Relaxed structures: TaSi2

In TaSi2, one Ta atom in 9 was replaced by K, Ni or Ir. All runs used one cell of 27 atoms, in which the atoms and the lattice relaxed.

TaSi2 (P3212), relaxed in SG4 (VASP):
{"group": "P3_212", "cell": {"a": 4.758, "c": 6.559}, "sites": [["Si", "3a", 0.1593, 0.3186, "1/3"], ["Si", "3a", 0.3184, 0.1592, 0], ["Ta", "3a", 0.5001, 0.0001, "1/3"]]}

K substituting for Ta in TaSi2 (P3212), 1 in 9, relaxed in r2SCAN (our DFT code):
27
Lattice="-2.3975 -4.1776 6.7074 4.8178 0 6.7155 -2.3975 4.1776 6.7074" pbc="T T T"
Ta -1.204 2.078 4.43
Si -1.142 -0.675 4.482
Si 1.153 0.682 4.508
Si 0.008 -1.253 6.71
Ta 2.423 0.01 6.725
Si 0.008 1.24 6.71
Ta -1.162 -2.109 8.949
Si 1.157 -0.675 8.938
Si -1.138 0.682 8.912
Si 3.67 0.672 8.952
Ta 1.22 2.078 8.99
Si -1.2 3.509 9.094
Si -1.182 -0.669 11.034
Si -3.627 0.684 11.068
Ta 1.208 -2.064 11.217
Si 1.163 0.672 11.184
Ta -1.221 2.068 11.178
Si 1.23 3.501 11.199
Si 2.311 2.78 13.335
K -2.39 -0.022 13.418
Ta 2.41 0.01 13.41
Si 0.101 1.395 13.37
Si 2.334 -2.782 13.473
Si 0.125 -1.398 13.508
Si 1.205 -0.676 15.644
Ta 1.228 2.113 15.627
Si -1.153 0.684 15.767

K substituting for Ta in TaSi2 (P3212), 1 in 9, relaxed in PBEsol (our DFT code):
27
Lattice="-2.3901 -4.1584 6.684 4.7936 0 6.6888 -2.3901 4.1584 6.684" pbc="T T T"
Ta -1.2 2.069 4.42
Si -1.144 -0.676 4.466
Si 1.151 0.676 4.485
Si 0.004 -1.26 6.686
Ta 2.41 0.009 6.699
Si 0.004 1.255 6.686
Ta -1.166 -2.095 8.919
Si 1.153 -0.676 8.905
Si -1.142 0.676 8.886
Si 3.642 0.671 8.917
Ta 1.209 2.069 8.951
Si -1.198 3.487 9.029
Si -1.183 -0.672 11.026
Si -3.611 0.681 11.049
Si 1.16 0.671 11.143
Ta -1.216 2.064 11.136
Ta 1.201 -2.06 11.171
Si 1.219 3.483 11.158
Si 0.079 1.382 13.33
Si 2.319 2.777 13.306
Si 2.333 -2.776 13.414
Si 0.093 -1.381 13.438
K -2.386 -0.012 13.37
Ta 2.393 0.009 13.361
Si 1.193 -0.675 15.586
Ta 1.212 2.098 15.573
Si -1.161 0.681 15.691

K substituting for Ta in TaSi2 (P3212), 1 in 9, relaxed in SG4 (VASP):
27
Lattice="-2.3887 -4.1552 6.6826 4.7904 0 6.6872 -2.3887 4.1552 6.6826" pbc="T T T"
Ta -1.2 2.068 4.419
Si -1.143 -0.675 4.465
Si 1.15 0.675 4.484
Si 0.004 -1.26 6.684
Ta 2.407 0.009 6.697
Si 0.004 1.255 6.684
Ta -1.166 -2.092 8.918
Si 1.152 -0.675 8.903
Si -1.141 0.675 8.885
Si 3.641 0.67 8.915
Ta 1.208 2.068 8.949
Si -1.199 3.484 9.023
Si -1.181 -0.671 11.028
Si -3.61 0.679 11.049
Si 1.158 0.67 11.141
Ta -1.214 2.063 11.133
Ta 1.2 -2.059 11.168
Si 1.219 3.481 11.155
Si 0.077 1.378 13.329
Si 2.32 2.779 13.305
Si 2.334 -2.778 13.409
Si 0.091 -1.377 13.433
K -2.384 -0.012 13.367
Ta 2.392 0.009 13.359
Si 1.191 -0.674 15.583
Ta 1.21 2.096 15.57
Si -1.159 0.679 15.684

K substituting for Ta in TaSi2 (P3212), 1 in 9, relaxed in r2SCAN+rVV10 (our DFT code):
27
Lattice="-2.393 -4.1685 6.6956 4.8074 0 6.7032 -2.393 4.1685 6.6956" pbc="T T T"
Ta -1.202 2.074 4.423
Si -1.14 -0.674 4.474
Si 1.15 0.68 4.499
Si 0.007 -1.253 6.698
Ta 2.417 0.009 6.713
Si 0.007 1.241 6.698
Ta -1.161 -2.104 8.934
Si 1.154 -0.674 8.922
Si -1.136 0.68 8.897
Si 3.661 0.671 8.936
Ta 1.217 2.074 8.973
Si -1.198 3.5 9.071
Si -1.181 -0.668 11.021
Si -3.62 0.682 11.053
Ta 1.205 -2.061 11.196
Si 1.16 0.671 11.164
Ta -1.218 2.065 11.158
Si 1.227 3.493 11.179
Si 0.097 1.391 13.348
Si 2.309 2.777 13.315
Si 2.332 -2.778 13.447
K -2.386 -0.02 13.394
Ta 2.404 0.009 13.387
Si 0.119 -1.392 13.48
Si 1.201 -0.675 15.616
Ta 1.224 2.108 15.599
Si -1.152 0.682 15.735

K substituting for Ta in TaSi2 (P3212), 1 in 9, relaxed in HSE06 (our DFT code):
27
Lattice="-2.3941 -4.173 6.6876 4.8146 0 6.6969 -2.3941 4.173 6.6876" pbc="T T T"
Ta -1.204 2.075 4.419
Si -1.14 -0.674 4.467
Si 1.153 0.677 4.491
Si 0.009 -1.262 6.691
Ta 2.421 0.011 6.707
Si 0.009 1.248 6.691
Ta -1.158 -2.105 8.926
Si 1.158 -0.674 8.915
Si -1.136 0.677 8.891
Si 3.667 0.671 8.927
Ta 1.221 2.075 8.963
Si -1.189 3.503 9.054
Si -1.188 -0.67 11.015
Si -3.615 0.684 11.05
Ta -1.219 2.068 11.143
Ta 1.209 -2.065 11.184
Si 1.165 0.671 11.152
Si 1.229 3.498 11.164
Si 0.09 1.38 13.337
Si 2.323 2.793 13.304
Si 2.348 -2.793 13.429
K -2.385 -0.02 13.378
Ta 2.411 0.011 13.371
Si 0.115 -1.38 13.462
Si 1.209 -0.675 15.602
Ta 1.229 2.108 15.582
Si -1.156 0.684 15.707

Ni substituting for Ta in TaSi2 (P3212), 1 in 9, relaxed in r2SCAN (our DFT code) (doubtful: the result may have an error that comes from the set-up or the analysis):
27
Lattice="-2.3666 -4.1447 6.5796 4.6971 0 6.5667 -2.3666 4.1447 6.5796" pbc="T T T"
Si -1.132 -0.658 4.382
Si 1.116 0.681 4.396
Ta -1.201 2.081 4.363
Si -2.329 -2.802 6.611
Si -0.012 -1.283 6.575
Ta 2.372 0.029 6.587
Si -0.012 1.282 6.575
Si -2.352 2.819 6.563
Si -1.166 3.529 8.738
Ta -1.18 -2.039 8.802
Si 1.108 -0.658 8.768
Si -1.14 0.681 8.755
Si 3.591 0.682 8.765
Ta 1.177 2.081 8.788
Ta -1.211 2.106 10.928
Ta 1.173 -2.055 10.988
Si -1.225 -0.616 10.992
Si -3.506 0.671 11.019
Si 1.082 0.682 10.953
Si 1.225 3.515 10.961
Ta 2.301 0.029 13.131
Si -0.061 1.343 13.119
Si -0.038 -1.326 13.167
Ni -2.379 -0.471 13.155
Si 1.082 -0.629 15.336
Si -1.251 0.671 15.29
Ta 1.133 2.089 15.309

Ni substituting for Ta in TaSi2 (P3212), 1 in 9, relaxed in PBEsol (our DFT code):
27
Lattice="-2.3525 -4.1109 6.58 4.6919 0 6.5752 -2.3525 4.1109 6.58" pbc="T T T"
Si -1.131 -0.675 4.386
Si 1.12 0.666 4.4
Ta -1.187 2.062 4.379
Si -2.325 -2.784 6.604
Si -0.004 -1.271 6.578
Ta 2.368 0.013 6.59
Si -0.004 1.297 6.578
Si -2.342 2.793 6.562
Ta -1.163 -2.06 8.785
Si 1.122 -0.675 8.771
Si -1.129 0.666 8.757
Si 3.581 0.675 8.771
Ta 1.178 2.062 8.777
Si -1.16 3.47 8.752
Ta 1.175 -2.051 11
Si -1.201 -0.641 10.985
Si -3.511 0.651 10.996
Si 1.102 0.675 10.961
Ta -1.198 2.051 10.951
Si 1.219 3.456 10.97
Ta 2.315 0.013 13.142
Si -0.037 1.327 13.133
Si -0.019 -1.318 13.175
Ni -2.357 -0.128 13.158
Si 1.112 -0.655 15.342
Si -1.203 0.651 15.32
Ta 1.155 2.06 15.312

Ni substituting for Ta in TaSi2 (P3212), 1 in 9, relaxed in SG4 (VASP):
27
Lattice="-2.3527 -4.1103 6.5829 4.6855 0 6.5757 -2.3527 4.1103 6.5829" pbc="T T T"
Si -1.131 -0.668 4.387
Si 1.117 0.67 4.401
Ta -1.19 2.062 4.375
Si -2.317 -2.785 6.607
Si -0.007 -1.272 6.581
Ta 2.364 0.019 6.591
Si -0.007 1.308 6.581
Si -2.341 2.793 6.565
Ta -1.166 -2.048 8.793
Si 1.118 -0.668 8.774
Si -1.13 0.67 8.76
Si 3.576 0.676 8.772
Ta 1.177 2.062 8.786
Si -1.162 3.475 8.753
Ta 1.172 -2.047 11.002
Si -1.204 -0.635 10.991
Si -3.503 0.656 11.009
Si 1.096 0.676 10.965
Ta -1.2 2.062 10.951
Si 1.215 3.464 10.972
Ta 2.308 0.019 13.145
Si -0.049 1.325 13.137
Si -0.025 -1.317 13.179
Ni -2.359 -0.241 13.163
Si 1.104 -0.646 15.348
Si -1.215 0.656 15.318
Ta 1.147 2.063 15.318

Ni substituting for Ta in TaSi2 (P3212), 1 in 9, relaxed in r2SCAN+rVV10 (our DFT code) (doubtful: the result may have an error that comes from the set-up or the analysis):
27
Lattice="-2.3611 -4.1326 6.573 4.6882 0 6.5608 -2.3611 4.1326 6.573" pbc="T T T"
Si -1.13 -0.659 4.378
Si 1.114 0.678 4.392
Ta -1.198 2.074 4.36
Si -2.323 -2.797 6.603
Si -0.011 -1.277 6.569
Ta 2.367 0.027 6.58
Si -0.011 1.287 6.569
Si -2.347 2.811 6.556
Si -1.136 0.678 8.746
Si -1.164 3.514 8.732
Ta -1.177 -2.037 8.79
Si 1.108 -0.659 8.759
Si 3.583 0.68 8.756
Ta 1.175 2.074 8.778
Si 1.082 0.68 10.943
Ta -1.207 2.095 10.921
Ta 1.171 -2.051 10.978
Si -1.219 -0.619 10.979
Si -3.501 0.666 11.005
Si 1.221 3.501 10.951
Ni -2.372 -0.426 13.142
Ta 2.299 0.027 13.119
Si -0.061 1.336 13.108
Si -0.037 -1.322 13.155
Si 1.084 -0.632 15.321
Si -1.244 0.666 15.278
Ta 1.134 2.081 15.293

Ni substituting for Ta in TaSi2 (P3212), 1 in 9, relaxed in HSE06 (our DFT code) (doubtful: the result may have an error that comes from the set-up or the analysis):
27
Lattice="-2.3696 -4.1488 6.5711 4.6949 0 6.5552 -2.3696 4.1488 6.5711" pbc="T T T"
Si -1.133 -0.654 4.375
Si 1.115 0.683 4.389
Ta -1.206 2.084 4.355
Si -2.336 -2.796 6.608
Si -0.015 -1.304 6.566
Ta 2.372 0.031 6.578
Si -0.015 1.271 6.566
Si -2.356 2.819 6.554
Si -1.145 0.683 8.743
Si -1.165 3.537 8.719
Ta -1.181 -2.037 8.796
Si 1.103 -0.654 8.756
Si 3.587 0.685 8.753
Ta 1.176 2.084 8.777
Si 1.078 0.685 10.933
Ta -1.218 2.112 10.907
Si 1.22 3.524 10.942
Ta 1.172 -2.054 10.972
Si -1.234 -0.612 10.984
Si -3.504 0.677 11.009
Si -0.043 -1.329 13.148
Ni -2.384 -0.52 13.137
Ta 2.293 0.031 13.109
Si -0.064 1.353 13.094
Si 1.075 -0.625 15.316
Si -1.265 0.677 15.264
Ta 1.123 2.095 15.286

Ir substituting for Ta in TaSi2 (P3212), 1 in 9, relaxed in r2SCAN (our DFT code):
27
Lattice="-2.3579 -4.1277 6.5762 4.7202 0 6.5778 -2.3579 4.1277 6.5762" pbc="T T T"
Si -1.127 -0.677 4.383
Si 1.132 0.673 4.401
Ta -1.184 2.07 4.386
Si -2.353 -2.8 6.597
Si 0.001 -1.254 6.577
Ta 2.379 0.004 6.587
Si 0.001 1.267 6.577
Ta -1.168 -2.08 8.768
Si 1.13 -0.677 8.77
Si -1.129 0.673 8.752
Si 3.605 0.668 8.777
Ta 1.187 2.07 8.768
Si -1.204 3.48 8.777
Si -3.561 0.647 10.944
Ta 1.189 -2.062 11.002
Si -1.151 -0.648 10.952
Si 1.118 0.668 10.954
Ta -1.187 2.048 10.962
Si 1.236 3.461 10.972
Ta 2.344 0.004 13.144
Si -0.002 1.328 13.133
Si 2.358 2.801 13.136
Si 0.007 -1.327 13.172
Ir -2.357 0 13.153
Si 1.129 -0.666 15.335
Ta 1.176 2.066 15.305
Si -1.152 0.647 15.362

Ir substituting for Ta in TaSi2 (P3212), 1 in 9, relaxed in PBEsol (our DFT code):
27
Lattice="-2.3521 -4.1127 6.5732 4.7078 0 6.5746 -2.3521 4.1127 6.5732" pbc="T T T"
Si -1.129 -0.676 4.381
Si 1.134 0.672 4.398
Ta -1.181 2.064 4.382
Si -2.347 -2.784 6.593
Si 0.001 -1.262 6.574
Ta 2.372 0.004 6.584
Si 0.001 1.274 6.574
Si -1.131 0.672 8.749
Ta -1.165 -2.073 8.764
Si 1.132 -0.676 8.767
Si 3.589 0.669 8.773
Ta 1.183 2.064 8.765
Si -1.199 3.463 8.772
Si -1.15 -0.65 10.949
Si -3.551 0.649 10.941
Si 1.122 0.669 10.949
Ta 1.186 -2.054 10.996
Ta -1.185 2.04 10.956
Si 1.227 3.447 10.966
Ir -2.351 -0.001 13.147
Ta 2.338 0.004 13.138
Si -0.003 1.329 13.127
Si 2.352 2.785 13.13
Si 0.007 -1.328 13.165
Si 1.132 -0.666 15.329
Ta 1.172 2.059 15.299
Si -1.151 0.649 15.353

Ir substituting for Ta in TaSi2 (P3212), 1 in 9, relaxed in SG4 (VASP):
27
Lattice="-2.3507 -4.1092 6.5759 4.705 0 6.5772 -2.3507 4.1092 6.5759" pbc="T T T"
Si -1.128 -0.675 4.383
Si 1.132 0.67 4.4
Ta -1.18 2.062 4.384
Si -2.344 -2.783 6.595
Si 0.001 -1.264 6.576
Ta 2.37 0.003 6.587
Si 0.001 1.275 6.576
Ta -1.164 -2.071 8.768
Si 1.13 -0.675 8.77
Si -1.13 0.67 8.752
Si 3.587 0.668 8.776
Ta 1.182 2.062 8.768
Si -1.199 3.46 8.774
Si -3.55 0.649 10.946
Ta 1.185 -2.052 11.002
Si -1.15 -0.65 10.954
Si 1.12 0.668 10.954
Ta -1.184 2.038 10.961
Si 1.226 3.444 10.971
Ta 2.337 0.003 13.143
Si -0.004 1.327 13.133
Si 2.352 2.784 13.136
Si 0.005 -1.325 13.17
Ir -2.35 0 13.152
Si 1.13 -0.665 15.335
Ta 1.172 2.057 15.304
Si -1.15 0.649 15.359

Ir substituting for Ta in TaSi2 (P3212), 1 in 9, relaxed in r2SCAN+rVV10 (our DFT code):
27
Lattice="-2.3534 -4.1186 6.5688 4.7108 0 6.5703 -2.3534 4.1186 6.5688" pbc="T T T"
Si -1.125 -0.675 4.378
Si 1.13 0.671 4.396
Ta -1.182 2.066 4.381
Si -2.348 -2.794 6.589
Si 0.001 -1.254 6.569
Ta 2.374 0.004 6.579
Si 0.001 1.267 6.569
Si -1.127 0.671 8.742
Ta -1.166 -2.075 8.757
Si 1.128 -0.675 8.761
Si 3.597 0.667 8.767
Ta 1.184 2.066 8.758
Si -1.201 3.472 8.768
Si -1.149 -0.647 10.94
Si -3.554 0.646 10.932
Si 1.117 0.667 10.942
Ta -1.185 2.044 10.95
Ta 1.187 -2.057 10.99
Si 1.233 3.453 10.96
Ir -2.352 0 13.138
Ta 2.34 0.004 13.129
Si -0.003 1.325 13.118
Si 2.353 2.795 13.121
Si 0.007 -1.324 13.157
Si 1.128 -0.665 15.318
Si -1.15 0.646 15.345
Ta 1.173 2.061 15.288

Ir substituting for Ta in TaSi2 (P3212), 1 in 9, relaxed in HSE06 (our DFT code):
27
Lattice="-2.3575 -4.1292 6.5611 4.7202 0 6.563 -2.3575 4.1292 6.5611" pbc="T T T"
Si -1.128 -0.676 4.372
Si 1.134 0.672 4.392
Ta -1.183 2.074 4.381
Si -2.351 -2.803 6.583
Si 0.002 -1.254 6.562
Ta 2.38 0.005 6.572
Si 0.002 1.267 6.562
Ta -1.165 -2.084 8.747
Si -1.13 0.672 8.732
Ta 1.187 2.074 8.743
Si 1.132 -0.676 8.751
Si 3.603 0.672 8.76
Si -1.205 3.48 8.756
Si -1.149 -0.649 10.929
Si -3.56 0.647 10.921
Si 1.121 0.672 10.926
Ta -1.189 2.045 10.938
Si 1.233 3.46 10.945
Ta 1.191 -2.063 10.978
Si 0.008 -1.325 13.142
Ir -2.356 -0.002 13.123
Ta 2.343 0.005 13.114
Si -0.003 1.326 13.101
Si 2.358 2.804 13.106
Si 1.133 -0.669 15.302
Si -1.151 0.647 15.325
Ta 1.175 2.067 15.27
